Relaxed structures from a DFT study of interstitial Ag in WSe2 (P63/mmc)

They can include metastable forms and reference structures, such as a clean host or a free molecule. Learned potentials proposed many of the starting structures, and made any amorphous part.

A periodic cell (AgSe36W18, charge -1), relaxed in HSE06:
55
Lattice="9.9001 0 0 4.95 8.5737 0 0 0 13.1509" pbc="T T T"
Se 4.958 0.976 1.749
Se 9.9 3.808 1.743
Se 8.245 6.673 1.749
Se 1.687 0.976 1.785
Se 8.224 0.968 1.792
Se 3.324 3.811 1.755
Se 6.583 3.808 1.766
Se 4.946 6.648 1.786
Se 11.547 6.673 1.755
W 3.331 1.921 3.436
W 6.578 1.914 3.441
W 9.9 1.911 3.414
W 11.555 4.74 3.394
W 4.946 4.757 3.445
W 8.242 4.753 3.396
W 6.599 7.625 3.416
W 9.883 7.643 3.398
W 13.193 7.619 3.423
Se 9.902 3.821 5.043
Se 8.258 6.664 5.045
Se 11.53 6.66 5.04
Se 1.658 0.965 5.064
Se 4.955 0.95 5.079
Se 8.255 0.959 5.07
Se 3.303 3.822 5.078
Se 6.604 3.821 5.074
Se 4.955 6.683 5.074
Se 3.32 1.914 8.104
Se 6.592 1.91 8.099
Se 9.894 1.89 8.07
Se 4.948 4.753 8.101
Se 8.245 4.753 8.071
Se 11.547 4.751 8.066
Se 6.594 7.615 8.075
Se 9.895 7.624 8.065
Se 13.192 7.609 8.08
W 4.967 0.93 9.747
W 8.251 0.949 9.728
W 1.657 0.954 9.722
W 6.607 3.821 9.748
W 9.904 3.816 9.7
W 4.95 6.663 9.73
W 8.271 6.66 9.703
W 11.518 6.652 9.708
W 3.295 3.834 9.751
Se 3.303 1.901 11.389
Se 6.605 1.901 11.395
Se 9.904 1.925 11.359
Se 4.949 4.766 11.401
Se 8.267 4.766 11.378
Se 11.525 4.762 11.389
Se 6.625 7.606 11.353
Se 9.891 7.598 11.395
Se 13.162 7.598 11.358
Ag 14.847 8.572 13.148

A periodic cell (AgSe36W18, charge +1), relaxed in DD-RSH-CAM:
55
Lattice="9.9001 0 0 4.95 8.5737 0 0 0 13.1509" pbc="T T T"
Se 4.953 0.966 1.733
Se 3.308 3.814 1.733
Se 6.598 3.814 1.733
Se 9.902 3.811 1.728
Se 8.247 6.677 1.728
Se 11.557 6.677 1.727
Se 1.678 0.975 1.79
Se 8.222 0.979 1.792
Se 4.954 6.635 1.793
W 3.322 1.92 3.405
W 6.575 1.922 3.408
W 9.898 1.92 3.412
W 4.949 4.736 3.408
W 8.248 4.765 3.382
W 11.551 4.765 3.38
W 6.61 7.616 3.412
W 9.899 7.626 3.379
W 13.187 7.617 3.41
Se 9.902 3.828 5.04
Se 8.264 6.668 5.04
Se 11.54 6.667 5.039
Se 1.66 0.962 5.05
Se 4.95 0.95 5.053
Se 8.242 0.962 5.051
Se 3.294 3.817 5.054
Se 6.611 3.82 5.056
Se 4.951 6.662 5.051
Se 3.31 1.907 8.105
Se 6.586 1.906 8.104
Se 9.899 1.912 8.092
Se 4.947 4.746 8.104
Se 8.239 4.753 8.089
Se 11.555 4.756 8.091
Se 6.608 7.612 8.093
Se 9.899 7.623 8.091
Se 13.189 7.611 8.094
W 1.663 0.957 9.733
W 8.24 0.958 9.732
W 9.901 3.837 9.736
W 4.952 6.654 9.732
W 8.275 6.652 9.737
W 11.528 6.653 9.739
W 4.951 0.948 9.765
W 3.299 3.81 9.764
W 6.601 3.808 9.763
Se 3.293 1.897 11.417
Se 6.603 1.897 11.416
Se 9.897 1.937 11.352
Se 4.948 4.762 11.416
Se 8.252 4.759 11.411
Se 11.542 4.76 11.411
Se 6.629 7.596 11.353
Se 9.897 7.608 11.411
Se 13.171 7.599 11.352
Ag 14.844 8.571 13.149

A periodic cell (AgSe36W18, net moment 1 μB), relaxed in DD-RSH-CAM:
55
Lattice="9.9001 0 0 4.95 8.5737 0 0 0 13.1509" pbc="T T T"
Se 4.955 0.97 1.738
Se 3.314 3.813 1.74
Se 6.591 3.811 1.744
Se 9.9 3.81 1.73
Se 8.245 6.675 1.732
Se 11.552 6.675 1.734
Se 1.685 0.977 1.785
Se 8.221 0.974 1.789
Se 4.949 6.64 1.786
W 3.327 1.923 3.42
W 6.577 1.92 3.424
W 9.9 1.916 3.41
W 4.949 4.744 3.426
W 8.245 4.761 3.385
W 11.553 4.755 3.383
W 6.607 7.622 3.411
W 9.893 7.632 3.385
W 13.19 7.619 3.413
Se 9.901 3.824 5.041
Se 8.26 6.666 5.042
Se 11.535 6.663 5.04
Se 4.952 0.948 5.065
Se 1.659 0.963 5.057
Se 8.248 0.96 5.06
Se 3.296 3.82 5.066
Se 6.608 3.821 5.066
Se 4.952 6.672 5.061
Se 3.314 1.911 8.105
Se 6.589 1.908 8.102
Se 9.897 1.902 8.084
Se 4.948 4.749 8.104
Se 8.241 4.753 8.079
Se 11.553 4.753 8.078
Se 6.601 7.614 8.084
Se 9.897 7.625 8.079
Se 13.191 7.611 8.088
W 1.66 0.955 9.731
W 8.243 0.952 9.733
W 9.901 3.829 9.719
W 4.95 6.658 9.734
W 8.272 6.654 9.721
W 11.522 6.651 9.725
W 4.957 0.941 9.759
W 3.296 3.819 9.761
W 6.604 3.812 9.759
Se 3.298 1.899 11.41
Se 6.604 1.899 11.413
Se 9.901 1.934 11.358
Se 4.949 4.764 11.414
Se 8.259 4.763 11.4
Se 11.535 4.761 11.405
Se 6.629 7.6 11.356
Se 9.895 7.604 11.406
Se 13.165 7.597 11.359
Ag 14.848 8.573 13.148

A periodic cell (AgSe36W18, charge -1), relaxed in DD-RSH-CAM:
55
Lattice="9.9001 0 0 4.95 8.5737 0 0 0 13.1509" pbc="T T T"
Se 4.959 0.976 1.744
Se 3.324 3.811 1.749
Se 9.9 3.808 1.737
Se 8.245 6.673 1.744
Se 11.547 6.673 1.749
Se 1.69 0.977 1.785
Se 8.222 0.97 1.792
Se 6.583 3.808 1.761
Se 4.946 6.645 1.786
W 3.332 1.922 3.434
W 6.577 1.914 3.44
W 9.9 1.912 3.414
W 11.555 4.74 3.392
W 4.946 4.756 3.444
W 8.242 4.753 3.394
W 6.599 7.624 3.416
W 9.883 7.643 3.396
W 13.192 7.619 3.423
Se 9.902 3.822 5.046
Se 8.259 6.664 5.048
Se 11.529 6.659 5.043
Se 4.955 0.95 5.081
Se 1.658 0.965 5.067
Se 8.256 0.959 5.072
Se 3.303 3.823 5.081
Se 6.605 3.821 5.076
Se 4.956 6.683 5.077
Se 3.32 1.914 8.101
Se 6.591 1.91 8.096
Se 9.894 1.89 8.068
Se 4.948 4.752 8.099
Se 8.245 4.752 8.068
Se 11.547 4.751 8.064
Se 6.594 7.614 8.072
Se 9.894 7.624 8.063
Se 13.191 7.609 8.078
W 4.967 0.93 9.748
W 8.25 0.95 9.728
W 1.658 0.955 9.722
W 9.904 3.817 9.7
W 4.95 6.662 9.73
W 8.272 6.66 9.704
W 11.517 6.651 9.71
W 3.295 3.833 9.753
W 6.607 3.821 9.75
Se 3.303 1.901 11.395
Se 6.604 1.901 11.401
Se 9.904 1.928 11.359
Se 4.949 4.766 11.407
Se 8.266 4.766 11.384
Se 11.525 4.762 11.395
Se 6.628 7.604 11.353
Se 9.891 7.598 11.401
Se 13.16 7.596 11.359
Ag 14.847 8.572 13.148
